Relaxed structures: Ti2Ni

In Ti2Ni, one Ni atom in 8 was replaced by Pd or Pt. All runs used one cell of 24 atoms, in which the atoms and the lattice relaxed.

Pd substituting for Ni in Ti2Ni (Fd-3m), 1 in 8, relaxed in r2SCAN:
{"group": "R3m", "cell": {"a": 8.007, "c": 19.513}, "sites": [["Ni", "3a", 0, 0, 0.4009], ["Ni", "9b", 0.074, 0.537, 0.3892], ["Ni", "9b", 0.2124, 0.4247, 0.2017], ["Pd", "3a", 0, 0, 0.8316], ["Ti", "3a", 0, 0, 0.6357], ["Ti", "9b", 0.0218, 0.5109, 0.1246], ["Ti", "9b", 0.0827, 0.5413, 0.9766], ["Ti", "9b", 0.0855, 0.5428, 0.7276], ["Ti", "9b", 0.2073, 0.4146, 0.6046], ["Ti", "9b", 0.21, 0.4199, 0.8529]]}

Pd substituting for Ni in Ti2Ni (Fd-3m), 1 in 8, relaxed in PBEsol:
{"group": "R3m", "cell": {"a": 7.923, "c": 19.425}, "sites": [["Ni", "3a", 0, 0, 0.5974], ["Ni", "9b", 0.098, 0.549, 0.1332], ["Ni", "9b", 0.2101, 0.4202, 0.9437], ["Pd", "3a", 0, 0, 0.1672], ["Ti", "3a", 0, 0, 0.3683], ["Ti", "9b", 0.0799, 0.54, 0.7279], ["Ti", "9b", 0.0849, 0.5424, 0.4804], ["Ti", "9b", 0.1764, 0.3527, 0.2091], ["Ti", "9b", 0.2075, 0.415, 0.3565], ["Ti", "9b", 0.2088, 0.4176, 0.6049]]}

Pd substituting for Ni in Ti2Ni (Fd-3m), 1 in 8, relaxed in r2SCAN+rVV10:
{"group": "R3m", "cell": {"a": 7.982, "c": 19.462}, "sites": [["Ni", "3a", 0, 0, 0.4013], ["Ni", "9b", 0.0756, 0.5378, 0.3893], ["Ni", "9b", 0.2131, 0.4261, 0.2015], ["Pd", "3a", 0, 0, 0.8316], ["Ti", "3a", 0, 0, 0.6352], ["Ti", "9b", 0.0213, 0.5107, 0.1245], ["Ti", "9b", 0.0825, 0.5412, 0.9767], ["Ti", "9b", 0.0852, 0.5426, 0.7277], ["Ti", "9b", 0.2072, 0.4144, 0.6046], ["Ti", "9b", 0.2099, 0.4199, 0.853]]}

Pt substituting for Ni in Ti2Ni (Fd-3m), 1 in 8, relaxed in r2SCAN:
{"group": "R3m", "cell": {"a": 8.012, "c": 19.505}, "sites": [["Ni", "3a", 0, 0, 0.3991], ["Ni", "9b", 0.074, 0.537, 0.3899], ["Ni", "9b", 0.2128, 0.4256, 0.2021], ["Pt", "3a", 0, 0, 0.8347], ["Ti", "3a", 0, 0, 0.6367], ["Ti", "9b", 0.0241, 0.5121, 0.1246], ["Ti", "9b", 0.083, 0.5415, 0.9759], ["Ti", "9b", 0.0854, 0.5427, 0.7272], ["Ti", "9b", 0.2071, 0.4143, 0.6045], ["Ti", "9b", 0.2091, 0.4181, 0.8521]]}

Pt substituting for Ni in Ti2Ni (Fd-3m), 1 in 8, relaxed in PBEsol:
{"group": "R3m", "cell": {"a": 7.924, "c": 19.445}, "sites": [["Ni", "3a", 0, 0, 0.5998], ["Ni", "9b", 0.0976, 0.5488, 0.1326], ["Ni", "9b", 0.2118, 0.4236, 0.9428], ["Pt", "3a", 0, 0, 0.1653], ["Ti", "3a", 0, 0, 0.3683], ["Ti", "9b", 0.0796, 0.5398, 0.7278], ["Ti", "9b", 0.0826, 0.5413, 0.4812], ["Ti", "9b", 0.1781, 0.3561, 0.209], ["Ti", "9b", 0.2075, 0.4149, 0.357], ["Ti", "9b", 0.2089, 0.4178, 0.6051]]}

Pt substituting for Ni in Ti2Ni (Fd-3m), 1 in 8, relaxed in r2SCAN+rVV10:
{"group": "R3m", "cell": {"a": 7.985, "c": 19.463}, "sites": [["Ni", "3a", 0, 0, 0.3993], ["Ni", "9b", 0.0754, 0.5377, 0.39], ["Ni", "9b", 0.2136, 0.4272, 0.202], ["Pt", "3a", 0, 0, 0.8343], ["Ti", "3a", 0, 0, 0.6364], ["Ti", "9b", 0.024, 0.512, 0.1245], ["Ti", "9b", 0.0828, 0.5414, 0.9759], ["Ti", "9b", 0.0853, 0.5426, 0.7274], ["Ti", "9b", 0.2072, 0.4143, 0.6045], ["Ti", "9b", 0.2091, 0.4182, 0.8522]]}
